Relaxed structures: Cu2GeS3

Films of Cu2GeS3 with (010) faces were cut to different thicknesses. Each has the bulk's composition, and bare surfaces. The in-plane lattice was held at the bulk's, and all atoms relaxed.

Cu2GeS3 (Cc), relaxed in PBE:
{"group": "Cc", "cell": {"a": 6.492, "b": 11.315, "c": 6.535, "beta": 109.2}, "sites": [["Cu", "4a", 0.3783, 0.2483, 0.64], ["Cu", "4a", 0.3853, 0.4161, 0.1398], ["Ge", "4a", 0.3645, 0.0878, 0.1215], ["S", "4a", 0.0026, 0.2513, 0.5117], ["S", "4a", 0.0056, 0.4165, 0.0086], ["S", "4a", 0.4977, 0.4151, 0.5134]]}

The (010) surface of Cu2GeS3 (Cc), 5.7 Å film, relaxed in PBE:
12
Lattice="6.5347 0.0001 0 -2.1351 6.131 0 0 0 16.7676" pbc="T T F"
S -0.015 0.061 6.277
S 2.19 3.049 6.346
Ge 0.324 2.099 7.06
Cu 2.522 5.166 7.084
S 5.395 3.225 8.313
Cu -1.195 5.615 8.333
Cu 3.14 2.55 8.434
S 3.195 0.159 8.454
Cu 0.322 2.1 9.684
Ge 2.524 5.164 9.708
S 4.39 6.115 10.422
S 2.185 3.127 10.49

The (010) surface of Cu2GeS3 (Cc), 11.3 Å film, relaxed in PBE:
24
Lattice="6.5347 0.0001 0 -2.1351 6.131 0 0 0 22.4252" pbc="T T F"
S 0.08 0.034 6.35
S 2.233 3.086 6.282
Ge 0.402 2.108 7.042
Cu 2.595 5.163 7.021
Cu 3.197 2.378 8.249
S 5.435 3.112 8.337
Cu -1.035 5.433 8.281
S 3.277 0.065 8.429
S 6.499 0.066 10.235
Cu 0.043 2.41 10.224
S 2.253 3.101 10.264
Ge 2.133 5.343 10.256
S 3.231 0.066 12.19
Cu 3.31 2.41 12.202
S -1.014 3.101 12.161
Ge -1.134 5.343 12.169
S 0.009 0.065 13.996
S 2.168 3.112 14.088
Cu 2.233 5.433 14.144
Cu -0.07 2.378 14.176
Ge 3.67 2.108 15.383
Cu -0.673 5.163 15.404
S 3.348 0.034 16.075
S -1.035 3.086 16.143

The (010) surface of Cu2GeS3 (Cc), 17.0 Å film, relaxed in PBE:
36
Lattice="6.5347 0.0001 0 -2.1351 6.131 0 0 0 28.0828" pbc="T T F"
S 2.246 3.077 6.276
S 0.107 0.019 6.359
Ge 0.424 2.094 7.049
Cu 2.616 5.151 7.019
Cu 3.212 2.363 8.238
S 5.45 3.096 8.339
Cu -1.016 5.417 8.295
S 3.297 0.052 8.426
Cu 0.059 2.393 10.22
S -0.004 0.046 10.257
S 2.265 3.09 10.253
Ge 2.16 5.335 10.25
S 3.264 0.067 12.183
Cu 3.325 2.392 12.162
S -1.008 3.081 12.155
Ge -1.097 5.327 12.198
S 0.031 0.04 14.021
Cu 0.067 2.342 14.041
Cu 2.267 5.407 14.042
S 2.231 3.105 14.062
S 3.327 0.016 15.928
Ge 3.238 2.262 15.885
S -1.071 3.133 15.9
Cu -1.01 5.458 15.92
S 0.065 0.024 17.83
Ge -0.039 2.269 17.832
S 2.196 3.112 17.826
Cu 2.259 5.458 17.863
S 3.25 0.031 19.744
S -1.038 3.117 19.657
Cu 3.319 2.351 19.788
Cu -1.123 5.428 19.844
Ge 2.624 5.16 21.034
Cu 0.416 2.085 21.063
S 2.307 3.085 21.724
S 0.046 0.012 21.807
